Relaxed structures: PtNiAl3

One point defect at a time was put into PtNiAl3: Al vacancy (site 1 of 9); Al vacancy (site 6 of 9). The perfect cell has 45 atoms. Its lattice was held, and the atoms relaxed.

PtNiAl3 (P3m1), relaxed in r2SCAN:
{"group": "P3m1", "cell": {"a": 4.109, "c": 15.183}, "sites": [["Al", "1a", 0, 0, 0.3316], ["Al", "1a", 0, 0, 0.6636], ["Al", "1a", 0, 0, 0.9982], ["Al", "1b", "1/3", "2/3", 0.2052], ["Al", "1b", "1/3", "2/3", 0.5543], ["Al", "1b", "1/3", "2/3", 0.8883], ["Al", "1c", "2/3", "1/3", 0.1082], ["Al", "1c", "2/3", "1/3", 0.4587], ["Al", "1c", "2/3", "1/3", 0.7904], ["Ni", "1b", "1/3", "2/3", 0.0454], ["Ni", "1c", "2/3", "1/3", 0.6189], ["Ni", "1c", "2/3", "1/3", 0.9512], ["Pt", "1b", "1/3", "2/3", 0.3901], ["Pt", "1b", "1/3", "2/3", 0.7221], ["Pt", "1c", "2/3", "1/3", 0.2738]]}

PtNiAl3 (P3m1), relaxed in PBEsol:
{"group": "P3m1", "cell": {"a": 4.104, "c": 15.168}, "sites": [["Al", "1a", 0, 0, 0.3316], ["Al", "1a", 0, 0, 0.6635], ["Al", "1a", 0, 0, 0.9982], ["Al", "1b", "1/3", "2/3", 0.2051], ["Al", "1b", "1/3", "2/3", 0.5541], ["Al", "1b", "1/3", "2/3", 0.8881], ["Al", "1c", "2/3", "1/3", 0.1084], ["Al", "1c", "2/3", "1/3", 0.4589], ["Al", "1c", "2/3", "1/3", 0.7906], ["Ni", "1b", "1/3", "2/3", 0.0453], ["Ni", "1c", "2/3", "1/3", 0.6192], ["Ni", "1c", "2/3", "1/3", 0.9514], ["Pt", "1b", "1/3", "2/3", 0.3895], ["Pt", "1b", "1/3", "2/3", 0.7217], ["Pt", "1c", "2/3", "1/3", 0.2744]]}

PtNiAl3 (P3m1), relaxed in r2SCAN+rVV10:
{"group": "P3m1", "cell": {"a": 4.1, "c": 15.156}, "sites": [["Al", "1a", 0, 0, 0.0018], ["Al", "1a", 0, 0, 0.3366], ["Al", "1a", 0, 0, 0.6684], ["Al", "1b", "1/3", "2/3", 0.1117], ["Al", "1b", "1/3", "2/3", 0.4458], ["Al", "1b", "1/3", "2/3", 0.7948], ["Al", "1c", "2/3", "1/3", 0.2095], ["Al", "1c", "2/3", "1/3", 0.5412], ["Al", "1c", "2/3", "1/3", 0.8917], ["Ni", "1b", "1/3", "2/3", 0.9545], ["Ni", "1c", "2/3", "1/3", 0.0487], ["Ni", "1c", "2/3", "1/3", 0.381], ["Pt", "1b", "1/3", "2/3", 0.278], ["Pt", "1b", "1/3", "2/3", 0.6101], ["Pt", "1c", "2/3", "1/3", 0.726]]}

A neutral Al vacancy (site 1 of 9) in PtNiAl3 (P3m1), 45-atom cell, relaxed in r2SCAN:
{"group": "P31m", "cell": {"a": 7.116, "c": 15.183}, "sites": [["Al", "1a", 0, 0, 0.3365], ["Al", "1a", 0, 0, 0.6687], ["Al", "2b", "1/3", "2/3", 0.0019], ["Al", "2b", "1/3", "2/3", 0.3361], ["Al", "2b", "1/3", "2/3", 0.6688], ["Al", "3c", 0, 0.33, 0.8928], ["Al", "3c", 0, 0.3335, 0.5412], ["Al", "3c", 0, 0.3343, 0.2092], ["Al", "3c", 0, 0.6657, 0.7952], ["Al", "3c", 0, 0.6661, 0.4455], ["Al", "3c", 0, 0.6699, 0.1107], ["Ni", "3c", 0, 0.3303, 0.0496], ["Ni", "3c", 0, 0.3333, 0.3812], ["Ni", "3c", 0, 0.6695, 0.9538], ["Pt", "3c", 0, 0.3332, 0.7261], ["Pt", "3c", 0, 0.6666, 0.6097], ["Pt", "3c", 0, 0.667, 0.278]]}

A neutral Al vacancy (site 1 of 9) in PtNiAl3 (P3m1), 45-atom cell, relaxed in PBEsol:
{"group": "P31m", "cell": {"a": 7.108, "c": 15.168}, "sites": [["Al", "1a", 0, 0, 0.3364], ["Al", "1a", 0, 0, 0.6688], ["Al", "2b", "1/3", "2/3", 0.0019], ["Al", "2b", "1/3", "2/3", 0.3362], ["Al", "2b", "1/3", "2/3", 0.6688], ["Al", "3c", 0, 0.3271, 0.8928], ["Al", "3c", 0, 0.3335, 0.541], ["Al", "3c", 0, 0.3355, 0.209], ["Al", "3c", 0, 0.6644, 0.7954], ["Al", "3c", 0, 0.6662, 0.4458], ["Al", "3c", 0, 0.6728, 0.1106], ["Ni", "3c", 0, 0.3311, 0.0494], ["Ni", "3c", 0, 0.3333, 0.3808], ["Ni", "3c", 0, 0.6688, 0.954], ["Pt", "3c", 0, 0.333, 0.7256], ["Pt", "3c", 0, 0.6666, 0.6103], ["Pt", "3c", 0, 0.6672, 0.2783]]}

A neutral Al vacancy (site 1 of 9) in PtNiAl3 (P3m1), 45-atom cell, relaxed in r2SCAN+rVV10:
{"group": "P31m", "cell": {"a": 7.101, "c": 15.156}, "sites": [["Al", "1a", 0, 0, 0.3314], ["Al", "1a", 0, 0, 0.6633], ["Al", "2b", "1/3", "2/3", 0.3312], ["Al", "2b", "1/3", "2/3", 0.6637], ["Al", "2b", "1/3", "2/3", 0.9981], ["Al", "3c", 0, 0.3301, 0.8893], ["Al", "3c", 0, 0.3339, 0.5544], ["Al", "3c", 0, 0.3343, 0.2047], ["Al", "3c", 0, 0.6657, 0.7909], ["Al", "3c", 0, 0.6665, 0.4589], ["Al", "3c", 0, 0.6701, 0.1073], ["Ni", "3c", 0, 0.3299, 0.0461], ["Ni", "3c", 0, 0.6667, 0.6189], ["Ni", "3c", 0, 0.6703, 0.9505], ["Pt", "3c", 0, 0.333, 0.722], ["Pt", "3c", 0, 0.3334, 0.3901], ["Pt", "3c", 0, 0.6668, 0.2741]]}

A neutral Al vacancy (site 6 of 9) in PtNiAl3 (P3m1), 45-atom cell, relaxed in r2SCAN:
{"group": "P31m", "cell": {"a": 7.116, "c": 15.183}, "sites": [["Al", "1a", 0, 0, 0.1136], ["Al", "1a", 0, 0, 0.7946], ["Al", "2b", "1/3", "2/3", 0.112], ["Al", "2b", "1/3", "2/3", 0.4462], ["Al", "2b", "1/3", "2/3", 0.7944], ["Al", "3c", 0, 0.3224, 0.3433], ["Al", "3c", 0, 0.3333, 0.0023], ["Al", "3c", 0, 0.3358, 0.6649], ["Al", "3c", 0, 0.6662, 0.2105], ["Al", "3c", 0, 0.6664, 0.8921], ["Al", "3c", 0, 0.691, 0.5353], ["Ni", "1a", 0, 0, 0.9552], ["Ni", "2b", "1/3", "2/3", 0.9548], ["Ni", "3c", 0, 0.6529, 0.3775], ["Ni", "3c", 0, 0.6672, 0.0492], ["Pt", "1a", 0, 0, 0.2803], ["Pt", "1a", 0, 0, 0.6178], ["Pt", "2b", "1/3", "2/3", 0.2769], ["Pt", "2b", "1/3", "2/3", 0.6087], ["Pt", "3c", 0, 0.6645, 0.7272]]}

A neutral Al vacancy (site 6 of 9) in PtNiAl3 (P3m1), 45-atom cell, relaxed in PBEsol:
{"group": "P31m", "cell": {"a": 7.108, "c": 15.168}, "sites": [["Al", "1a", 0, 0, 0.1138], ["Al", "1a", 0, 0, 0.7948], ["Al", "2b", "1/3", "2/3", 0.1122], ["Al", "2b", "1/3", "2/3", 0.4465], ["Al", "2b", "1/3", "2/3", 0.7945], ["Al", "3c", 0, 0.3212, 0.3444], ["Al", "3c", 0, 0.3333, 0.0023], ["Al", "3c", 0, 0.3361, 0.6648], ["Al", "3c", 0, 0.6661, 0.2105], ["Al", "3c", 0, 0.6664, 0.8918], ["Al", "3c", 0, 0.6929, 0.5345], ["Ni", "1a", 0, 0, 0.9554], ["Ni", "2b", "1/3", "2/3", 0.955], ["Ni", "3c", 0, 0.6522, 0.377], ["Ni", "3c", 0, 0.6671, 0.049], ["Pt", "1a", 0, 0, 0.2804], ["Pt", "1a", 0, 0, 0.6184], ["Pt", "2b", "1/3", "2/3", 0.2775], ["Pt", "2b", "1/3", "2/3", 0.609], ["Pt", "3c", 0, 0.6647, 0.7266]]}

A neutral Al vacancy (site 6 of 9) in PtNiAl3 (P3m1), 45-atom cell, relaxed in r2SCAN+rVV10:
{"group": "P31m", "cell": {"a": 7.101, "c": 15.156}, "sites": [["Al", "1a", 0, 0, 0.2053], ["Al", "1a", 0, 0, 0.8863], ["Al", "2b", "1/3", "2/3", 0.2056], ["Al", "2b", "1/3", "2/3", 0.5537], ["Al", "2b", "1/3", "2/3", 0.888], ["Al", "3c", 0, 0.3084, 0.465], ["Al", "3c", 0, 0.3336, 0.108], ["Al", "3c", 0, 0.3338, 0.7895], ["Al", "3c", 0, 0.6641, 0.3352], ["Al", "3c", 0, 0.6667, 0.9977], ["Al", "3c", 0, 0.6777, 0.6562], ["Ni", "1a", 0, 0, 0.0448], ["Ni", "2b", "1/3", "2/3", 0.0452], ["Ni", "3c", 0, 0.3328, 0.9508], ["Ni", "3c", 0, 0.347, 0.6226], ["Pt", "1a", 0, 0, 0.3822], ["Pt", "1a", 0, 0, 0.7195], ["Pt", "2b", "1/3", "2/3", 0.3912], ["Pt", "2b", "1/3", "2/3", 0.723], ["Pt", "3c", 0, 0.3354, 0.2731]]}
